Relaxed structures: Co4AsSb3

One point defect at a time was put into Co4AsSb3: Co-on-Sb antisite (site 2 of 3); Sb vacancy (site 3 of 3); As interstitial. The perfect cell has 32 atoms. Its lattice was held, and the atoms relaxed.

Co4AsSb3 (Pmm2), relaxed in PBEsol:
{"group": "Pmm2", "cell": {"a": 3.75, "b": 5.091, "c": 6.491}, "sites": [["As", "1d", 0.5, 0.5, 0.8439], ["Co", "2g", 0, 0.2602, 0.0002], ["Co", "2h", 0.5, 0.2548, 0.5235], ["Sb", "1a", 0, 0, 0.6778], ["Sb", "1b", 0, 0.5, 0.3438], ["Sb", "1c", 0.5, 0, 0.1769]]}

A neutral Co-on-Sb antisite (site 2 of 3) in Co4AsSb3 (Pmm2), 32-atom cell, spin-polarized, relaxed in PBEsol:
{"group": "Fmm2", "cell": {"a": 10.182, "b": 14.999, "c": 12.982}, "sites": [["As", "8c", 0, 0.1229, 0.6728], ["As", "8c", 0, 0.127, 0.1731], ["Co", "4a", 0, 0, 0.421], ["Co", "8d", 0.1162, 0, 0.2521], ["Co", "8d", 0.1208, 0, 0.7526], ["Co", "16e", 0.118, 0.1217, 0.5095], ["Co", "16e", 0.1212, 0.2461, 0.7492], ["Co", "16e", 0.1225, 0.1246, 0.0121], ["Sb", "4a", 0, 0, 0.9226], ["Sb", "8b", 0.25, 0.25, 0.0863], ["Sb", "8c", 0, 0.2495, 0.9208], ["Sb", "8d", 0.2467, 0, 0.5891], ["Sb", "16e", 0.2421, 0.1232, 0.3398]]}

A neutral Sb vacancy (site 3 of 3) in Co4AsSb3 (Pmm2), 32-atom cell, relaxed in PBEsol:
{"group": "Fmm2", "cell": {"a": 10.182, "b": 14.999, "c": 12.982}, "sites": [["As", "8b", 0.25, 0.25, 0.2958], ["As", "8d", 0.2321, 0, 0.3043], ["Co", "8d", 0.1262, 0, 0.1309], ["Co", "8d", 0.1366, 0, 0.6581], ["Co", "16e", 0.1286, 0.2459, 0.1352], ["Co", "16e", 0.1304, 0.1231, 0.874], ["Co", "16e", 0.1324, 0.1324, 0.3708], ["Sb", "4a", 0, 0, 0.9611], ["Sb", "8c", 0, 0.1221, 0.2129], ["Sb", "8c", 0, 0.1277, 0.7116], ["Sb", "8c", 0, 0.2477, 0.9629], ["Sb", "16e", 0.2382, 0.1216, 0.5456]]}
